Computed properties of PbSnCdSe3 (I4mm)

This crystal was derived from PbSnHgS3 (I4mm; itself made from PbS by substitution) by replacing Hg by Cd, then replacing S by Se.

VASP relaxed the cell in PBEsol, with PBE PAW potentials (Se, Cd, Sn_d, Pb_d), a 450 eV cutoff, Gaussian smearing of 0.1 eV. A copy was also relaxed with the machine-learned potential PET-OMAD-S.

Computing times, on virtual CPUs of a shared server
Method | k-points | One run
PBEsol (VASP) | 9×9×9 | 4.8 min on 1 CPU
PET-OMAD-S | n/a | under 1 s on 1 CPU
One run is the wall time to compute the 6-atom cell from scratch, at fixed geometry with those k-points, plus any analysis of its bands, orbitals and charges, which differs between methods.

A machine-learned potential finds that this structure, once disturbed, distorts and gains at least 5 meV per atom. The density of states is a broadened average over interpolated bands, and can be 20% or more from the value at the Fermi level itself.

The crystal is tetragonal (I4mm). Its primitive cell in POSCAR format:
PbSnCdSe3
1.0
0 -4.2087 0
-4.2087 0 0
2.1043 -2.1043 -8.7795
Se Sn Cd Pb
3 1 1 1
Direct
0.8433 0.1567 0.3133
0.158 0.842 0.6841
0.5031 0.4969 0.9937
0.6616 0.3384 0.6769
0.9994 0.0006 0.0011
0.3346 0.6654 0.3309

Method | Formation energy (eV/atom) | Volume per atom (Å³) | Density of states at E_F (states/eV per atom)
PBEsol | −0.465 | 25.92 | 0.07
PET-OMAD-S | −0.466 | 25.82 | n/a

It has no band gap in PBEsol.

At 0 K, PET-OMAD-S finds a vibration that is very soft or unstable.